Relaxed structures: BiB3O6

Biaxial strain was applied to BiB3O6 in the (100) plane. Positive strain is tensile. The atoms and the rest of the lattice relaxed, so that the only stress is the imposed one.

BiB3O6 (C2), +0.75% biaxial strain in the (100) plane, relaxed in PBE (doubtful):
{"group": "C2", "cell": {"a": 6.846, "b": 5.618, "c": 6.747, "beta": 104.8}, "sites": [["B", "2b", 0, 0.7288, 0.5], ["B", "4c", 0.2478, 0.057, 0.6932], ["Bi", "2a", 0, 0.9538, 0], ["O", "4c", 0.0938, 0.8859, 0.6803], ["O", "4c", 0.1564, 0.5779, 0.4569], ["O", "4c", 0.2173, 0.6805, 0.1238]]}

BiB3O6 (C2), +1.5% biaxial strain in the (100) plane, relaxed in PBE (doubtful):
{"group": "C2", "cell": {"a": 6.805, "b": 5.66, "c": 6.797, "beta": 104.5}, "sites": [["B", "2b", 0, 0.7314, 0.5], ["B", "4c", 0.2472, 0.0572, 0.6928], ["Bi", "2a", 0, 0.9485, 0], ["O", "4c", 0.093, 0.8866, 0.6794], ["O", "4c", 0.1578, 0.5817, 0.4572], ["O", "4c", 0.2175, 0.6771, 0.124]]}

BiB3O6 (C2), +2.25% biaxial strain in the (100) plane, relaxed in PBE (doubtful):
{"group": "C2", "cell": {"a": 6.765, "b": 5.702, "c": 6.848, "beta": 104.16}, "sites": [["B", "2b", 0, 0.7339, 0.5], ["B", "4c", 0.2466, 0.0574, 0.6924], ["Bi", "2a", 0, 0.9433, 0], ["O", "4c", 0.0921, 0.8874, 0.6785], ["O", "4c", 0.1591, 0.5856, 0.4575], ["O", "4c", 0.2176, 0.6734, 0.1242]]}

BiB3O6 (C2), +2.25% biaxial strain in the (100) plane, other dimensions held, relaxed in PBE (doubtful):
{"group": "C2", "cell": {"a": 6.896, "b": 5.702, "c": 6.847, "beta": 105.4}, "sites": [["B", "2b", 0, 0.7319, 0.5], ["B", "4c", 0.2496, 0.0572, 0.6927], ["Bi", "2a", 0, 0.9443, 0], ["O", "4c", 0.0971, 0.8868, 0.6786], ["O", "4c", 0.1542, 0.5829, 0.4537], ["O", "4c", 0.2166, 0.6775, 0.125]]}
